Relaxed structures: CaGa4O7

In CaGa4O7, one Ca atom in 4 was replaced by Ta or W. All runs used one cell of 48 atoms, in which the atoms and the lattice relaxed.

Ta substituting for Ca in CaGa4O7 (C2/c), 1 in 4, spin-polarized, relaxed in r2SCAN:
{"group": "C2", "cell": {"a": 15.008, "b": 9.115, "c": 11.21, "beta": 123.06}, "sites": [["Ca", "2a", 0, 0.7844, 0], ["Ca", "4c", 0.0013, 0.218, 0.2487], ["Ga", "4c", 0.1209, 0.5685, 0.3745], ["Ga", "4c", 0.1233, 0.4351, 0.1266], ["Ga", "4c", 0.1234, 0.4353, 0.6258], ["Ga", "4c", 0.1261, 0.564, 0.8788], ["Ga", "4c", 0.1523, 0.9129, 0.8653], ["Ga", "4c", 0.1561, 0.0823, 0.1211], ["Ga", "4c", 0.1561, 0.0851, 0.6183], ["Ga", "4c", 0.1584, 0.9163, 0.3749], ["O", "2a", 0, 0.5321, 0], ["O", "2b", 0, 0.5483, 0.5], ["O", "4c", 0.0021, 0.4689, 0.7494], ["O", "4c", 0.1058, 0.9183, 0.6682], ["O", "4c", 0.109, 0.2468, 0.6646], ["O", "4c", 0.1098, 0.7558, 0.4265], ["O", "4c", 0.1111, 0.751, 0.9169], ["O", "4c", 0.1114, 0.0664, 0.9324], ["O", "4c", 0.1131, 0.2473, 0.1682], ["O", "4c", 0.1147, 0.0732, 0.4329], ["O", "4c", 0.1153, 0.9277, 0.1879], ["O", "4c", 0.1923, 0.4377, 0.5277], ["O", "4c", 0.1947, 0.564, 0.2823], ["O", "4c", 0.1951, 0.5617, 0.7807], ["O", "4c", 0.1998, 0.4415, 0.0388], ["Ta", "2b", 0, 0.7798, 0.5]]}

Ta substituting for Ca in CaGa4O7 (C2/c), 1 in 4, spin-polarized, relaxed in PBEsol (doubtful):
{"group": "C2", "cell": {"a": 14.947, "b": 9.116, "c": 11.239, "beta": 122.58}, "sites": [["Ca", "2a", 0, 0.7851, 0], ["Ca", "4c", 0, 0.2162, 0.7527], ["Ga", "4c", 0.118, 0.5677, 0.3767], ["Ga", "4c", 0.1216, 0.437, 0.6284], ["Ga", "4c", 0.1224, 0.4353, 0.1291], ["Ga", "4c", 0.1268, 0.562, 0.8821], ["Ga", "4c", 0.1527, 0.9106, 0.8674], ["Ga", "4c", 0.1552, 0.0825, 0.1202], ["Ga", "4c", 0.1571, 0.0871, 0.6176], ["Ga", "4c", 0.1576, 0.918, 0.3731], ["O", "2a", 0, 0.5333, 0], ["O", "2b", 0, 0.5618, 0.5], ["O", "4c", 0.0044, 0.4661, 0.7478], ["O", "4c", 0.0986, 0.76, 0.4221], ["O", "4c", 0.1029, 0.9087, 0.664], ["O", "4c", 0.1087, 0.2456, 0.6665], ["O", "4c", 0.1103, 0.7495, 0.919], ["O", "4c", 0.1109, 0.0663, 0.9319], ["O", "4c", 0.1117, 0.0737, 0.4313], ["O", "4c", 0.1119, 0.2466, 0.1696], ["O", "4c", 0.1134, 0.9269, 0.1863], ["O", "4c", 0.1925, 0.4387, 0.5303], ["O", "4c", 0.1934, 0.5652, 0.2844], ["O", "4c", 0.1958, 0.5637, 0.783], ["O", "4c", 0.1997, 0.4385, 0.0409], ["Ta", "2b", 0, 0.788, 0.5]]}

W substituting for Ca in CaGa4O7 (C2/c), 1 in 4, spin-polarized, relaxed in r2SCAN:
{"group": "C2", "cell": {"a": 14.908, "b": 9.178, "c": 11.192, "beta": 123.21}, "sites": [["Ca", "2a", 0, 0.7817, 0], ["Ca", "4c", 0.0013, 0.2196, 0.2494], ["Ga", "4c", 0.1218, 0.5676, 0.3739], ["Ga", "4c", 0.124, 0.4338, 0.1271], ["Ga", "4c", 0.126, 0.4351, 0.6274], ["Ga", "4c", 0.1274, 0.5642, 0.8804], ["Ga", "4c", 0.1483, 0.9136, 0.8604], ["Ga", "4c", 0.1526, 0.0863, 0.6161], ["Ga", "4c", 0.1535, 0.0811, 0.1195], ["Ga", "4c", 0.1559, 0.9159, 0.3746], ["O", "2a", 0, 0.531, 0], ["O", "2b", 0, 0.546, 0.5], ["O", "4c", 0.0025, 0.4691, 0.7505], ["O", "4c", 0.0947, 0.9297, 0.662], ["O", "4c", 0.1045, 0.7539, 0.4223], ["O", "4c", 0.1084, 0.0652, 0.9306], ["O", "4c", 0.1089, 0.2493, 0.6641], ["O", "4c", 0.1107, 0.7509, 0.915], ["O", "4c", 0.1129, 0.247, 0.1675], ["O", "4c", 0.1148, 0.9259, 0.188], ["O", "4c", 0.117, 0.0761, 0.433], ["O", "4c", 0.1931, 0.4367, 0.5269], ["O", "4c", 0.1964, 0.5627, 0.2827], ["O", "4c", 0.1969, 0.5596, 0.7828], ["O", "4c", 0.2023, 0.4431, 0.0416], ["W", "2b", 0, 0.7689, 0.5]]}

W substituting for Ca in CaGa4O7 (C2/c), 1 in 4, spin-polarized, relaxed in PBEsol:
{"group": "C2", "cell": {"a": 14.894, "b": 9.181, "c": 11.191, "beta": 123.25}, "sites": [["Ca", "2a", 0, 0.7808, 0], ["Ca", "4c", 0.0011, 0.2203, 0.2494], ["Ga", "4c", 0.1214, 0.5678, 0.3747], ["Ga", "4c", 0.1239, 0.4333, 0.1281], ["Ga", "4c", 0.1263, 0.4353, 0.6287], ["Ga", "4c", 0.1277, 0.5646, 0.8818], ["Ga", "4c", 0.1469, 0.9132, 0.8586], ["Ga", "4c", 0.1519, 0.0865, 0.6146], ["Ga", "4c", 0.1524, 0.0809, 0.118], ["Ga", "4c", 0.1551, 0.916, 0.3734], ["O", "2a", 0, 0.5321, 0], ["O", "2b", 0, 0.549, 0.5], ["O", "4c", 0.003, 0.4679, 0.7504], ["O", "4c", 0.0932, 0.9274, 0.6587], ["O", "4c", 0.1031, 0.7548, 0.4229], ["O", "4c", 0.1075, 0.0663, 0.9285], ["O", "4c", 0.1079, 0.2489, 0.6642], ["O", "4c", 0.11, 0.7514, 0.9159], ["O", "4c", 0.1117, 0.2461, 0.1675], ["O", "4c", 0.1144, 0.9242, 0.1864], ["O", "4c", 0.1165, 0.0775, 0.4311], ["O", "4c", 0.193, 0.4353, 0.5271], ["O", "4c", 0.1964, 0.5637, 0.2833], ["O", "4c", 0.1973, 0.5611, 0.7838], ["O", "4c", 0.203, 0.4423, 0.043], ["W", "2b", 0, 0.7686, 0.5]]}

W substituting for Ca in CaGa4O7 (C2/c), 1 in 4, spin-polarized, relaxed in HSE06:
{"group": "C2", "cell": {"a": 14.934, "b": 9.18, "c": 11.203, "beta": 122.97}, "sites": [["Ca", "2a", 0, 0.7827, 0], ["Ca", "4c", 0.0011, 0.2185, 0.2491], ["Ga", "4c", 0.1214, 0.5674, 0.3744], ["Ga", "4c", 0.1236, 0.4342, 0.1274], ["Ga", "4c", 0.1255, 0.4354, 0.6276], ["Ga", "4c", 0.1266, 0.5638, 0.8803], ["Ga", "4c", 0.1492, 0.9137, 0.861], ["Ga", "4c", 0.153, 0.0858, 0.6161], ["Ga", "4c", 0.1541, 0.081, 0.1196], ["Ga", "4c", 0.1561, 0.9163, 0.3744], ["O", "2a", 0, 0.531, 0], ["O", "2b", 0, 0.5468, 0.5], ["O", "4c", 0.0023, 0.4689, 0.7502], ["O", "4c", 0.0958, 0.9288, 0.6627], ["O", "4c", 0.1042, 0.7543, 0.4219], ["O", "4c", 0.1089, 0.249, 0.6634], ["O", "4c", 0.109, 0.0649, 0.931], ["O", "4c", 0.1105, 0.7509, 0.914], ["O", "4c", 0.1127, 0.2469, 0.1665], ["O", "4c", 0.1147, 0.9266, 0.188], ["O", "4c", 0.1165, 0.0756, 0.4329], ["O", "4c", 0.1936, 0.439, 0.5285], ["O", "4c", 0.1966, 0.5608, 0.2841], ["O", "4c", 0.197, 0.5579, 0.7837], ["O", "4c", 0.2021, 0.4446, 0.0421], ["W", "2b", 0, 0.7704, 0.5]]}
